SnPb5S2Se4 (C2/m)

SnPb5S2Se4 was derived from SnGe5S2Se4 (C2/m; itself made from GeSe by substitution) by replacing Ge by Pb.

How was it computed?
The geometry is from r2SCAN (VASP, 500 eV cutoff) under symmetry constraints. Single-point runs followed with the hybrid HSE06 (VASP). Values from PBEsol (VASP) follow a separate relaxation.

Computing times, on virtual CPUs of a shared Intel Xeon server
Method | k-points | One run
r2SCAN (VASP) | 7×4×7 | not given
r2SCAN (GPAW) | 7×4×7 | 26 min on 8 CPUs
PBEsol (VASP) | 7×4×7 | not given
MS-PBEl (VASP) | 7×4×7 | not given
ωB97X (VASP) | 4×2×4 | not given
HSE06 (VASP) | 4×2×4 | not given
One run is the wall time to compute the 12-atom cell from scratch, at fixed geometry with those k-points, plus any analysis of its bands, orbitals and charges, which differs between methods.

Spin-orbit coupling is left out of the properties listed below, though the crystal holds Pb. The formation energy's elemental references include the S8 molecule.

What does the calculation predict?
Property | Method and value
Band gap (eV) | r2SCAN gives 0.34, HSE06 gives 0.51
Formation energy (eV/atom) | r2SCAN gives −0.630, PBEsol gives −0.525
Volume per atom (Å³) | r2SCAN gives 28.15, PBEsol gives 27.13

In r2SCAN the gap is nearly direct; the valence edge is mainly Se p and Sn s. ωB97X typically makes a semiconductor's gap 4.2 eV too wide. The hybrid ωB97X in the program VASP disagrees on the band gap, giving 4.46 eV. LDA in the program GPAW disagrees on the band gap, giving 0.00 eV.

What is known of its stability?
At 0 K, the machine-learned potential PET-MAD-S 1.6 finds no imaginary vibration in a supercell of 24 atoms.

Where are the atoms?
{"space_group": "C2/m (No. 12)", "abc_angstrom": [18.764, 4.3, 8.605], "angles": [90, 103.33, 90], "sites": [["S", "4i", 0.3346, 0, 0.4174], ["Pb", "4i", 0.1688, 0, 0.3412], ["Pb", "2d", 0, 0.5, 0.5], ["Pb", "4i", 0.1673, 0, 0.8261], ["Se", "4i", 0.0014, 0, 0.2454], ["Se", "4i", 0.665, 0, 0.0826], ["Sn", "2b", 0, 0.5, 0]]}

Sn has 6 Se at 3.01 Å.